Trigonal Co2Ni2Cu from first principles

The starting structure is that of Co (Fm-3m), with 2/5 of the Co replaced by Ni and 1/5 of the Co replaced by Cu in one ordered arrangement.

The DFT code relaxed the cell in PBEsol, with the DFT code's soft PAW datasets, plane waves to 420 eV, Gaussian smearing of 0.1 eV. That geometry also served for r2SCAN+rVV10. A copy was also relaxed with the machine-learned potential MACE-MPA-0.

Computing times, on virtual CPUs of a shared Intel Xeon (Granite Rapids) server
Method | k-points | One run
PBEsol | 18×18×18 | 50 s on 16 CPUs
r2SCAN+rVV10 | 18×18×18 | 2.2 min on 16 CPUs
MACE-MPA-0 | n/a | under 1 s on 1 CPU
One run is the wall time to compute the 5-atom cell from scratch, at fixed geometry with those k-points, plus any analysis of its bands, orbitals and charges, which differs between methods.

The density of states is a broadened average over interpolated bands, and can be 20% or more from the value at the Fermi level itself. Bulk Co2Ni2Cu was computed with parallel spins. At its relaxed geometry under PBEsol, the lower of two antiparallel starts ends within 15 meV per magnetic atom, so the true order is left open.

{"space_group": "R-3m (No. 166, hexagonal axes)", "abc_angstrom": [2.453, 2.453, 30.433], "angles": [90, 90, 120], "sites": [["Co", "6c", 0, 0, 0.4018], ["Ni", "6c", 0, 0, 0.2], ["Cu", "3a", 0, 0, 0]]}

Property | Method and value
Formation energy (eV/atom) | PBEsol gives 0.054, MACE-MPA-0 gives 0.037
Spin moment per atom (μB) | PBEsol gives 0.88, r2SCAN+rVV10 gives 1.01
Volume per atom (Å³) | PBEsol gives 10.57, MACE-MPA-0 gives 11.10
Bulk modulus (GPa) | MACE-MPA-0 gives 199
Density of states at E_F (states/eV per atom) | PBEsol gives 1.09, r2SCAN+rVV10 gives 0.90

It has no band gap in PBEsol, and the states at the Fermi level are mainly Co d and Ni d.

At 0 K, MACE-MPA-0 finds no imaginary vibration in a supercell of 80 atoms. In PBEsol it is unstable against its elements.